Relaxed structures: B2NP

In B2NP, every P atom was replaced by As or Sb. Each began in the structure of B2NP, and the atoms and the lattice relaxed within its symmetry.

B2NP (C2/m), unstable to distortion according to a learned potential, relaxed in r2SCAN+rVV10 (VASP):
{"group": "C2/m", "cell": {"a": 14.594, "b": 2.824, "c": 5.031, "beta": 107.51}, "sites": [["B", "4i", 0.1252, 0.5, 0.5811], ["B", "4i", 0.1257, 0, 0.1652], ["N", "4i", 0.1264, 0.5, 0.2935], ["P", "4i", 0.1228, 0, 0.7923]]}

B2NAs (C2/m), relaxed in r2SCAN+rVV10 (VASP) (doubtful: the cells may differ in a second way, such as a distortion that only some of them made, so their differences needn't come from the stated change):
{"group": "C2/m", "cell": {"a": 12.769, "b": 2.637, "c": 5.336, "beta": 105.89}, "sites": [["As", "4i", 0.0985, 0, 0.4469], ["B", "4i", 0.1674, 0, 0.1294], ["B", "4i", 0.1811, 0.5, 0.7469], ["N", "4i", 0.1462, 0.5, 0.9818]]}

B2NAs (C2/m), relaxed in rev-vdW-DF2 (VASP) (doubtful: the cells may differ in a second way, such as a distortion that only some of them made, so their differences needn't come from the stated change):
{"group": "C2/m", "cell": {"a": 12.874, "b": 2.643, "c": 5.357, "beta": 106.6}, "sites": [["As", "4i", 0.0977, 0, 0.4401], ["B", "4i", 0.1678, 0, 0.1254], ["B", "4i", 0.1818, 0.5, 0.7441], ["N", "4i", 0.1467, 0.5, 0.9774]]}

B2NSb (C2/m), unstable to distortion according to a learned potential, relaxed in r2SCAN+rVV10 (VASP) (doubtful: the cells may differ in a second way, such as a distortion that only some of them made, so their differences needn't come from the stated change):
{"group": "C2/m", "cell": {"a": 14.164, "b": 2.737, "c": 5.664, "beta": 109.91}, "sites": [["B", "4i", 0.1755, 0, 0.1104], ["B", "4i", 0.1889, 0.5, 0.7575], ["N", "4i", 0.1548, 0.5, 0.9685], ["Sb", "4i", 0.0937, 0, 0.4084]]}

B2NAs (C2/m), held on the lattice of B2NP, relaxed in r2SCAN+rVV10 (VASP) (doubtful: the cells may differ in a second way, such as a distortion that only some of them made, so their differences needn't come from the stated change):
{"group": "C2/m", "cell": {"a": 14.596, "b": 2.824, "c": 5.031, "beta": 107.47}, "sites": [["As", "4i", 0.1087, 0, 0.8255], ["B", "4i", 0.1748, 0, 0.241], ["B", "4i", 0.1818, 0.5, 0.6583], ["N", "4i", 0.1626, 0.5, 0.3657]]}
